Relaxed structures: CoNiSi4

One point defect at a time was put into CoNiSi4: Si vacancy (4-fold site); Co vacancy. The perfect cell has 24 atoms. Its lattice was held, and the atoms relaxed.

A neutral Si vacancy (4-fold site) in CoNiSi4 (R-3m), 24-atom cell, relaxed in PBE (VASP):
{"group": "R3m", "cell": {"a": 7.605, "c": 18.672}, "sites": [["Co", "3a", 0, 0, 0.0038], ["Co", "9b", 0.1668, 0.3336, 0.3328], ["Ni", "3a", 0, 0, 0.4987], ["Ni", "9b", 0.1671, 0.3343, 0.8335], ["Si", "3a", 0, 0, 0.1242], ["Si", "3a", 0, 0, 0.3722], ["Si", "3a", 0, 0, 0.6261], ["Si", "9b", 0.0027, 0.5014, 0.3735], ["Si", "9b", 0.004, 0.502, 0.6263], ["Si", "9b", 0.1671, 0.3341, 0.21], ["Si", "9b", 0.1685, 0.337, 0.4566]]}

A neutral Co vacancy in CoNiSi4 (R-3m), 24-atom cell, relaxed in PBE (VASP):
{"group": "R-3m", "cell": {"a": 7.605, "c": 18.672}, "sites": [["Co", "9e", 0, 0.5, 0], ["Ni", "3b", 0, 0, 0.5], ["Ni", "9d", 0, 0.5, 0.5], ["Si", "6c", 0, 0, 0.1155], ["Si", "6c", 0, 0, 0.374], ["Si", "18h", 0.0004, 0.5002, 0.1236], ["Si", "18h", 0.0033, 0.5016, 0.6269]]}
